Relaxed structures: CaNi8

One point defect at a time was put into CaNi8: H interstitial; N interstitial. The perfect cell has 27 atoms. Its lattice was held, and the atoms relaxed.

A neutral H interstitial in CaNi8 (I4/mmm), 27-atom cell, spin-polarized, relaxed in r2SCAN:
{"group": "Imm2", "cell": {"a": 7.726, "b": 10.862, "c": 7.726}, "sites": [["Ca", "2a", 0, 0, 0.9952], ["Ca", "4d", 0, 0.336, 0.9991], ["H", "2b", 0, 0.5, 0.2605], ["Ni", "2a", 0, 0, 0.3405], ["Ni", "2a", 0, 0, 0.6503], ["Ni", "4c", 0.1584, 0.5, 0.4988], ["Ni", "4c", 0.1828, 0.5, 0.813], ["Ni", "4c", 0.1958, 0.5, 0.1718], ["Ni", "4d", 0, 0.3328, 0.3421], ["Ni", "4d", 0, 0.3353, 0.6541], ["Ni", "8e", 0.1552, 0.1689, 0.4961], ["Ni", "8e", 0.1777, 0.1691, 0.8143], ["Ni", "8e", 0.1811, 0.167, 0.1764]]}

A neutral H interstitial in CaNi8 (I4/mmm), 27-atom cell, spin-polarized, relaxed in PBEsol:
{"group": "Imm2", "cell": {"a": 7.676, "b": 10.787, "c": 7.676}, "sites": [["Ca", "2a", 0, 0, 0.9944], ["Ca", "4d", 0, 0.334, 0.9959], ["H", "2b", 0, 0.5, 0.2935], ["Ni", "2a", 0, 0, 0.3387], ["Ni", "2a", 0, 0, 0.6506], ["Ni", "4c", 0.1583, 0.5, 0.4969], ["Ni", "4c", 0.1823, 0.5, 0.8133], ["Ni", "4c", 0.1889, 0.5, 0.1717], ["Ni", "4d", 0, 0.3313, 0.3392], ["Ni", "4d", 0, 0.3336, 0.6525], ["Ni", "8e", 0.1561, 0.1674, 0.4948], ["Ni", "8e", 0.1791, 0.1681, 0.8129], ["Ni", "8e", 0.1821, 0.1666, 0.1761]]}

A neutral N interstitial in CaNi8 (I4/mmm), 27-atom cell, spin-polarized, relaxed in r2SCAN:
{"group": "Imm2", "cell": {"a": 7.726, "b": 10.862, "c": 7.726}, "sites": [["Ca", "2b", 0, 0.5, 0.0169], ["Ca", "4d", 0, 0.1602, 0.0016], ["N", "2a", 0, 0, 0.7162], ["Ni", "2b", 0, 0.5, 0.3608], ["Ni", "2b", 0, 0.5, 0.6692], ["Ni", "4c", 0.1585, 0, 0.5067], ["Ni", "4c", 0.1838, 0, 0.1943], ["Ni", "4c", 0.2044, 0, 0.8355], ["Ni", "4d", 0, 0.1647, 0.3475], ["Ni", "4d", 0, 0.1719, 0.6613], ["Ni", "8e", 0.1551, 0.3324, 0.5101], ["Ni", "8e", 0.171, 0.3265, 0.1933], ["Ni", "8e", 0.1797, 0.3342, 0.8324]]}

A neutral N interstitial in CaNi8 (I4/mmm), 27-atom cell, spin-polarized, relaxed in PBEsol:
{"group": "Imm2", "cell": {"a": 7.676, "b": 10.787, "c": 7.676}, "sites": [["Ca", "2b", 0, 0.5, 0.0156], ["Ca", "4d", 0, 0.1648, 0.0077], ["N", "2a", 0, 0, 0.6982], ["Ni", "2b", 0, 0.5, 0.3588], ["Ni", "2b", 0, 0.5, 0.6694], ["Ni", "4c", 0.1588, 0, 0.5051], ["Ni", "4c", 0.1831, 0, 0.1905], ["Ni", "4c", 0.1948, 0, 0.8351], ["Ni", "4d", 0, 0.1682, 0.349], ["Ni", "4d", 0, 0.1718, 0.6655], ["Ni", "8e", 0.1564, 0.333, 0.5121], ["Ni", "8e", 0.1729, 0.3287, 0.1941], ["Ni", "8e", 0.1815, 0.3343, 0.8318]]}
